Relaxed structures: GeCSi4

Films of GeCSi4 with (110) faces were cut to different thicknesses. Each has the bulk's composition, and bare surfaces. Indices refer to the conventional cell of the ordered crystal (P-1). The in-plane lattice was held at the bulk's, and all atoms relaxed.

The (110) surface of GeCSi4 (P-1), 9.2 Å film, relaxed in PBEsol (Quantum ESPRESSO):
24
Lattice="6.2479 0 0 -2.108 6.9418 0 0 0 21.5992" pbc="T T F"
Si 0.998 2.46 6.653
Si -0.099 5.212 7.129
Si 4.997 1.499 7.489
C 1.413 4.149 7.546
Ge 2.474 0.679 7.606
Si 3.042 4.756 8.29
Si 4.576 3.19 8.993
Si 3.727 6.927 9.06
C 1.429 0.355 9.437
Ge 0.608 3.97 9.492
Si 1.44 1.91 10.529
Si 0.309 6.127 10.517
Si 3.619 2.637 11.082
Si 2.488 6.855 11.07
Ge 3.32 4.794 12.107
C 4.607 1.467 12.162
Si 0.201 1.838 12.539
Si -0.648 5.574 12.606
Si 0.886 4.008 13.309
Ge 3.562 1.144 13.993
Si 1.039 0.324 14.11
C 2.515 4.616 14.053
Si 4.027 3.553 14.471
Si 2.93 6.304 14.946

The (110) surface of GeCSi4 (P-1), 13.8 Å film, relaxed in PBEsol (Quantum ESPRESSO):
36
Lattice="6.2479 0 0 -2.108 6.9418 0 0 0 26.2131" pbc="T T F"
Si 1.006 2.462 6.466
Si -0.125 5.288 7.126
C 1.385 4.177 7.425
Si 4.988 1.499 7.543
Ge 2.433 0.739 7.612
Si 3.061 4.773 8.157
Si 4.539 3.209 9.007
Si 3.717 6.904 9.089
Ge 0.617 3.981 9.368
C 1.428 0.355 9.468
Si 1.442 1.965 10.486
Si 0.326 6.085 10.495
Si 3.605 2.687 11.117
Si 2.479 6.764 11.109
C 4.607 1.437 12.156
Ge 3.307 4.782 12.287
Si 0.162 1.968 12.476
Si -0.65 5.448 12.512
Si 1.396 0.454 13.701
Si 0.584 3.933 13.737
Ge 3.687 1.119 13.926
C 2.387 4.465 14.057
Si 3.389 3.214 15.096
Si 2.407 6.079 15.104
Si -0.696 3.936 15.727
Si -1.688 6.758 15.718
C -0.682 5.546 16.745
Ge 0.129 1.92 16.845
Si 1.169 5.939 17.124
Si 2.456 2.692 17.206
Si 3.933 1.129 18.056
Ge 4.561 5.163 18.601
Si 2.006 4.402 18.67
C 5.609 1.724 18.788
Si 0.871 0.613 19.087
Si -0.259 3.439 19.747
